Relaxed structures: InGa4NAs4

In InGa4NAs4, one Ga atom in 16 (site 1 of 4) was replaced by Al or Cd. All runs used one cell of 40 atoms, in which the atoms and the lattice relaxed.

InGa4NAs4 (R3m), relaxed in vdW-DF3-opt1 (Quantum ESPRESSO):
{"group": "R3m", "cell": {"a": 3.926, "c": 47.944}, "sites": [["As", "3a", 0, 0, 0.1458], ["As", "3a", 0, 0, 0.3528], ["As", "3a", 0, 0, 0.5481], ["As", "3a", 0, 0, 0.9504], ["Ga", "3a", 0, 0, 0.0016], ["Ga", "3a", 0, 0, 0.1968], ["Ga", "3a", 0, 0, 0.5992], ["Ga", "3a", 0, 0, 0.794], ["In", "3a", 0, 0, 0.4081], ["N", "3a", 0, 0, 0.7532]]}

Al substituting for Ga (site 1 of 4) in InGa4NAs4 (R3m), 1 in 16, relaxed in r2SCAN (our DFT code):
{"group": "R3m", "cell": {"a": 7.839, "c": 47.833}, "sites": [["Al", "3a", 0, 0, 0.5016], ["As", "3a", 0, 0, 0.0481], ["As", "3a", 0, 0, 0.4504], ["As", "3a", 0, 0, 0.6458], ["As", "3a", 0, 0, 0.8527], ["As", "9b", 0.0001, 0.5, 0.4504], ["As", "9b", 0.0001, 0.5, 0.6458], ["As", "9b", 0.1667, 0.3335, 0.3814], ["As", "9b", 0.1668, 0.3336, 0.1861], ["Ga", "3a", 0, 0, 0.0992], ["Ga", "3a", 0, 0, 0.294], ["Ga", "3a", 0, 0, 0.6968], ["Ga", "9b", 0, 0.5, 0.0991], ["Ga", "9b", 0.0001, 0.5, 0.6968], ["Ga", "9b", 0.1667, 0.3333, 0.6273], ["Ga", "9b", 0.1668, 0.3336, 0.835], ["In", "3a", 0, 0, 0.9081], ["In", "9b", 0.0002, 0.5001, 0.9081], ["N", "3a", 0, 0, 0.2534], ["N", "9b", 0.1667, 0.3334, 0.5867]]}

Al substituting for Ga (site 1 of 4) in InGa4NAs4 (R3m), 1 in 16, relaxed in PBEsol (our DFT code):
{"group": "R3m", "cell": {"a": 7.826, "c": 47.767}, "sites": [["Al", "3a", 0, 0, 0.5016], ["As", "3a", 0, 0, 0.0481], ["As", "3a", 0, 0, 0.4503], ["As", "3a", 0, 0, 0.6457], ["As", "3a", 0, 0, 0.8528], ["As", "9b", 0.0001, 0.5, 0.4505], ["As", "9b", 0.0001, 0.5, 0.6458], ["As", "9b", 0.1667, 0.3334, 0.1862], ["As", "9b", 0.1668, 0.3335, 0.3814], ["Ga", "3a", 0, 0, 0.0992], ["Ga", "3a", 0, 0, 0.294], ["Ga", "3a", 0, 0, 0.6967], ["Ga", "9b", 0.0001, 0.5, 0.6968], ["Ga", "9b", 0.1667, 0.3334, 0.6272], ["Ga", "9b", 0.1667, 0.3335, 0.4325], ["Ga", "9b", 0.1668, 0.3336, 0.835], ["In", "3a", 0, 0, 0.9081], ["In", "9b", 0.0002, 0.5001, 0.9081], ["N", "3a", 0, 0, 0.2533], ["N", "9b", 0.1667, 0.3334, 0.5865]]}

Al substituting for Ga (site 1 of 4) in InGa4NAs4 (R3m), 1 in 16, relaxed in vdW-DF3-opt1 (Quantum ESPRESSO):
{"group": "R3m", "cell": {"a": 7.852, "c": 47.961}, "sites": [["Al", "3a", 0, 0, 0.4983], ["As", "3a", 0, 0, 0.1471], ["As", "3a", 0, 0, 0.3543], ["As", "3a", 0, 0, 0.5495], ["As", "3a", 0, 0, 0.9519], ["As", "9b", 0.0001, 0.5001, 0.9519], ["As", "9b", 0.0004, 0.5002, 0.1471], ["As", "9b", 0.1667, 0.3334, 0.6876], ["As", "9b", 0.1667, 0.3334, 0.8828], ["Ga", "3a", 0, 0, 0.3033], ["Ga", "3a", 0, 0, 0.7061], ["Ga", "3a", 0, 0, 0.9007], ["Ga", "9b", 0, 0.5, 0.7061], ["Ga", "9b", 0.0004, 0.5002, 0.4983], ["Ga", "9b", 0.1667, 0.3334, 0.2341], ["Ga", "9b", 0.1667, 0.3334, 0.6366], ["In", "3a", 0, 0, 0.0919], ["In", "9b", 0.1668, 0.3336, 0.4252], ["N", "3a", 0, 0, 0.7468], ["N", "9b", 0, 0.5, 0.7468]]}

Cd substituting for Ga (site 1 of 4) in InGa4NAs4 (R3m), 1 in 16, spin-polarized, relaxed in r2SCAN (our DFT code):
{"group": "R3m", "cell": {"a": 7.838, "c": 48.309}, "sites": [["As", "3a", 0, 0, 0.1472], ["As", "3a", 0, 0, 0.355], ["As", "3a", 0, 0, 0.5537], ["As", "3a", 0, 0, 0.9513], ["As", "9b", 0.004, 0.502, 0.9526], ["As", "9b", 0.167, 0.334, 0.8826], ["As", "9b", 0.1673, 0.3346, 0.687], ["As", "9b", 0.1711, 0.3422, 0.4791], ["Cd", "3a", 0, 0, 0.5012], ["Ga", "3a", 0, 0, 0.3048], ["Ga", "3a", 0, 0, 0.7051], ["Ga", "3a", 0, 0, 0.9004], ["Ga", "9b", 0.0017, 0.5009, 0.7063], ["Ga", "9b", 0.0023, 0.5011, 0.498], ["Ga", "9b", 0.0033, 0.5016, 0.9018], ["Ga", "9b", 0.1671, 0.3342, 0.6364], ["In", "3a", 0, 0, 0.0922], ["In", "9b", 0.1682, 0.3363, 0.4247], ["N", "3a", 0, 0, 0.7451], ["N", "9b", 0.0016, 0.5008, 0.7464]]}

Cd substituting for Ga (site 1 of 4) in InGa4NAs4 (R3m), 1 in 16, spin-polarized, relaxed in PBEsol (our DFT code):
{"group": "R3m", "cell": {"a": 7.821, "c": 48.242}, "sites": [["As", "3a", 0, 0, 0.1472], ["As", "3a", 0, 0, 0.3552], ["As", "3a", 0, 0, 0.5535], ["As", "3a", 0, 0, 0.9511], ["As", "9b", 0.0043, 0.5021, 0.9525], ["As", "9b", 0.167, 0.334, 0.8824], ["As", "9b", 0.1673, 0.3346, 0.6869], ["As", "9b", 0.17, 0.3401, 0.4791], ["Cd", "3a", 0, 0, 0.5012], ["Ga", "3a", 0, 0, 0.305], ["Ga", "3a", 0, 0, 0.7053], ["Ga", "3a", 0, 0, 0.9003], ["Ga", "9b", 0.0019, 0.501, 0.7064], ["Ga", "9b", 0.0028, 0.5014, 0.4979], ["Ga", "9b", 0.0038, 0.5019, 0.9017], ["Ga", "9b", 0.1671, 0.3342, 0.6364], ["In", "3a", 0, 0, 0.0922], ["In", "9b", 0.1681, 0.3362, 0.4248], ["N", "3a", 0, 0, 0.7453], ["N", "9b", 0.0016, 0.5008, 0.7466]]}

Cd substituting for Ga (site 1 of 4) in InGa4NAs4 (R3m), 1 in 16, spin-polarized, relaxed in HSE06 (our DFT code):
{"group": "R3m", "cell": {"a": 7.846, "c": 48.426}, "sites": [["As", "3a", 0, 0, 0.1469], ["As", "3a", 0, 0, 0.3551], ["As", "3a", 0, 0, 0.5533], ["As", "3a", 0, 0, 0.9514], ["As", "9b", 0.0038, 0.5019, 0.9526], ["As", "9b", 0.1671, 0.3342, 0.8827], ["As", "9b", 0.1673, 0.3346, 0.6871], ["As", "9b", 0.1716, 0.3432, 0.4787], ["Cd", "3a", 0, 0, 0.5009], ["Ga", "3a", 0, 0, 0.3049], ["Ga", "3a", 0, 0, 0.7052], ["Ga", "3a", 0, 0, 0.9006], ["Ga", "9b", 0.0014, 0.5007, 0.4983], ["Ga", "9b", 0.0017, 0.5008, 0.7063], ["Ga", "9b", 0.0027, 0.5014, 0.902], ["Ga", "9b", 0.1671, 0.3342, 0.6365], ["In", "3a", 0, 0, 0.0919], ["In", "9b", 0.1682, 0.3364, 0.4244], ["N", "3a", 0, 0, 0.7451], ["N", "9b", 0.0015, 0.5008, 0.7464]]}
